Relaxed structures: Ti3Te

In Ti3Te, every Ti atom was replaced by Zr or Hf. Each began in the structure of Ti3Te, and the atoms and the lattice relaxed within its symmetry.

Ti3Te (Pm-3n), relaxed in SCAN+rVV10 (VASP):
{"group": "Pm-3n", "cell": {"a": 5.162}, "sites": [["Te", "2a", 0, 0, 0], ["Ti", "6c", 0, 0.5, 0.25]]}

Zr3Te (Pm-3n), relaxed in PBEsol (VASP):
{"group": "Pm-3n", "cell": {"a": 5.538}, "sites": [["Te", "2a", 0, 0, 0], ["Zr", "6c", 0, 0.5, 0.25]]}

Zr3Te (Pm-3n), relaxed in SCAN+rVV10 (VASP):
{"group": "Pm-3n", "cell": {"a": 5.577}, "sites": [["Te", "2a", 0, 0, 0], ["Zr", "6c", 0, 0.5, 0.25]]}

Hf3Te (Pm-3n), relaxed in r2SCAN (VASP):
{"group": "Pm-3n", "cell": {"a": 5.541}, "sites": [["Hf", "6c", 0, 0.5, 0.25], ["Te", "2a", 0, 0, 0]]}

Hf3Te (Pm-3n), relaxed in PBEsol (VASP):
{"group": "Pm-3n", "cell": {"a": 5.496}, "sites": [["Hf", "6c", 0, 0.5, 0.25], ["Te", "2a", 0, 0, 0]]}

Hf3Te (Pm-3n), relaxed in SCAN+rVV10 (VASP):
{"group": "Pm-3n", "cell": {"a": 5.484}, "sites": [["Hf", "6c", 0, 0.5, 0.25], ["Te", "2a", 0, 0, 0]]}

Zr3Te (Pm-3n), held on the lattice of Ti3Te, relaxed in r2SCAN (VASP):
{"group": "Pm-3n", "cell": {"a": 5.186}, "sites": [["Te", "2a", 0, 0, 0], ["Zr", "6c", 0, 0.5, 0.25]]}

Zr3Te (Pm-3n), held on the lattice of Ti3Te, relaxed in PBEsol (VASP):
{"group": "Pm-3n", "cell": {"a": 5.127}, "sites": [["Te", "2a", 0, 0, 0], ["Zr", "6c", 0, 0.5, 0.25]]}

Zr3Te (Pm-3n), held on the lattice of Ti3Te, relaxed in SCAN+rVV10 (VASP):
{"group": "Pm-3n", "cell": {"a": 5.162}, "sites": [["Te", "2a", 0, 0, 0], ["Zr", "6c", 0, 0.5, 0.25]]}
